Tetragonal Rh3Cu from first principles

Rh3Cu was built from Au3Cu (Pmmm) by replacing Au by Rh.

Method
r2SCAN: meta-GGA DFT (our DFT code), gave the structure
PBEsol: plane-wave DFT (our DFT code), relaxed for itself

Computing times, on virtual CPUs of a shared Intel Xeon server
Method | k-points | One run
r2SCAN (our DFT code) | 14×14×5 | 54 s on 1 CPU
PBEsol (our DFT code) | 14×14×5 | 92 s on 1 CPU
MGGAC (VASP) | 14×14×5 | not given
TPSS (VASP) | 14×14×5 | not given
HSE06 (our DFT code) | 11×11×4 | 1.8 min on 2 CPUs
One run is the wall time to compute the 4-atom cell from scratch, at fixed geometry with those k-points, plus any analysis of its bands, orbitals and charges, which differs between methods.

The plasma energy is the unscreened one, from the bands' slopes on the Fermi surface, which was sampled on a fine grid of its own, and not on the k-mesh. It is not the plasmon's energy, which is shifted by transitions between bands. Among metals that have been measured, Drude fits to optical data mostly come within 10% of such values for simple and noble metals. They are up to about 40% lower for transition metals and their compounds, and lower still for strongly correlated ones. The mean over directions is a root mean square. The resistivity is only the part that phonons cause in a perfect, ordered crystal, by the Boltzmann equation with harmonic phonons and no thermal expansion. In tests, half of 74 compounds measured 1.1 to 2 times r2SCAN's value, or 1.2 to 2.1 times PBEsol's, in part from their defects. A quarter measured more, carbides often several times as much, and a few about a third less than was computed. The mean over directions is the inverse of the mean conductivity, and is near a polycrystal's value.

Properties
Property | Method and value
Formation energy (eV/atom) | r2SCAN gives 0.036, PBEsol gives 0.045
Volume per atom (Å³) | r2SCAN gives 13.24, PBEsol gives 13.04
Resistivity from phonons at 300 K (mean over directions), in μΩ cm | r2SCAN gives 6.52, PBEsol gives 5.96
Drude plasma energy (mean over directions), in eV | r2SCAN gives 6.50, PBEsol gives 6.53

It has no band gap in r2SCAN, and the states at the Fermi level are mainly Rh d. It has none in HSE06 either.

Stability
At 0 K, r2SCAN finds no imaginary vibration in a supercell of 128 atoms. In r2SCAN it is unstable against its elements.

Structure
The crystal is tetragonal (P4/mmm). Its primitive cell in POSCAR format:
Rh3Cu
1.0
2.6928 0 0
0 2.6928 0
0 0 7.3025
Cu Rh
1 3
Direct
0 0 0
0 0 0.5
0.5 0.5 0.2462
0.5 0.5 0.7538